Relaxed structures: InAlCO

In InAlCO, one In atom in 9 was replaced by Cd or Sn. All runs used one cell of 36 atoms, in which the atoms and the lattice relaxed.

Cd substituting for In in InAlCO (P3m1), 1 in 9, relaxed in PBEsol (GPAW):
{"group": "R3m", "cell": {"a": 10.221, "c": 16.314}, "sites": [["Al", "9b", 0.1104, 0.5552, 0.7246], ["Al", "9b", 0.1107, 0.2214, 0.3934], ["Al", "9b", 0.1109, 0.5554, 0.3913], ["C", "3a", 0, 0, 0.0854], ["C", "3a", 0, 0, 0.4234], ["C", "3a", 0, 0, 0.7442], ["C", "18c", 0.0001, 0.3334, 0.0862], ["Cd", "3a", 0, 0, 0.8772], ["In", "3a", 0, 0, 0.2156], ["In", "3a", 0, 0, 0.5549], ["In", "18c", 0.0007, 0.3361, 0.5494], ["O", "9b", 0.102, 0.551, 0.6094], ["O", "9b", 0.105, 0.5525, 0.274], ["O", "9b", 0.1105, 0.221, 0.2758]]}

Sn substituting for In in InAlCO (P3m1), 1 in 9, relaxed in PBEsol (GPAW):
{"group": "R3m", "cell": {"a": 10.297, "c": 16.115}, "sites": [["Al", "9b", 0.1088, 0.5544, 0.7269], ["Al", "9b", 0.1105, 0.221, 0.3944], ["Al", "9b", 0.1109, 0.5555, 0.3926], ["C", "3a", 0, 0, 0.0893], ["C", "3a", 0, 0, 0.4191], ["C", "3a", 0, 0, 0.7492], ["C", "18c", 0.0002, 0.3334, 0.4175], ["In", "3a", 0, 0, 0.5511], ["In", "3a", 0, 0, 0.8806], ["In", "18c", 0.0022, 0.335, 0.5497], ["O", "9b", 0.107, 0.2139, 0.2735], ["O", "9b", 0.1093, 0.2187, 0.9419], ["O", "9b", 0.11, 0.555, 0.274], ["Sn", "3a", 0, 0, 0.2181]]}
